Computed properties of Ca2Pd3Si (R-3m)

The starting structure is a calculated one from the Open Quantum Materials Database.

How was it computed?
r2SCAN: meta-GGA DFT (our DFT code), gave the structure
HSE06: hybrid DFT (our DFT code), relaxed for itself

Computing times, on virtual CPUs of a shared AMD EPYC server
Method | k-points | One run
r2SCAN (our DFT code) | 8×8×8 | 39 s on 1 CPU
SCAN+rVV10 (VASP) | 8×8×8 | not given
SCAN (VASP) | 8×8×8 | not given
HSE06 (our DFT code) | 7×7×7 | 55 s on 4 CPUs
One run is the wall time to compute the 6-atom cell from scratch, at fixed geometry with those k-points, plus any analysis of its bands, orbitals and charges, which differs between methods.

The plasma energy is the unscreened one, from the bands' slopes on the Fermi surface, which was sampled on a fine grid of its own, and not on the k-mesh. It is not the plasmon's energy, which is shifted by transitions between bands. Among metals that have been measured, Drude fits to optical data mostly come within 10% of such values for simple and noble metals. They are up to about 40% lower for transition metals and their compounds, and lower still for strongly correlated ones. The mean over directions is a root mean square, and can be far from the value in any one direction: here the values in the basal plane and along c differ by a factor of up to 1.6. The resistivity is only the part that phonons cause in a perfect, ordered crystal, by the Boltzmann equation with harmonic phonons and no thermal expansion. In tests, half of 74 compounds measured 1.1 to 2 times r2SCAN's value, or 1.2 to 2.1 times PBEsol's, in part from their defects. A quarter measured more, carbides often several times as much, and a few about a third less than was computed. The mean over directions is the inverse of the mean conductivity, and is near a polycrystal's value. HSE06 tends to make a metal's bands too wide and its moments too large, so a GGA is often nearer to measurement.

Where are the atoms?
data_Ca2Pd3Si
_symmetry_space_group_name_H-M 'R-3m'
_symmetry_Int_Tables_number 166
_cell_length_a 5.601
_cell_length_b 5.601
_cell_length_c 12.04
_cell_angle_alpha 90
_cell_angle_beta 90
_cell_angle_gamma 120
loop_
_atom_site_label
_atom_site_fract_x
_atom_site_fract_y
_atom_site_fract_z
Si1 0 0 0
Ca1 0 0 0.3714
Pd1 0 0.5 0.5

What does the calculation predict?
Method | Formation energy (eV/atom) | Volume per atom (Å³) | Resistivity from phonons at 300 K (mean over directions), in μΩ cm | Drude plasma energy (mean over directions), in eV
r2SCAN | −0.830 | 18.17 | 12.0 | 4.03
HSE06 | −0.908 | 18.36 | n/a | n/a

It has no band gap in r2SCAN. It has none in HSE06 either.

What is known of its stability?
At 0 K, r2SCAN finds no imaginary vibration in a supercell of 48 atoms.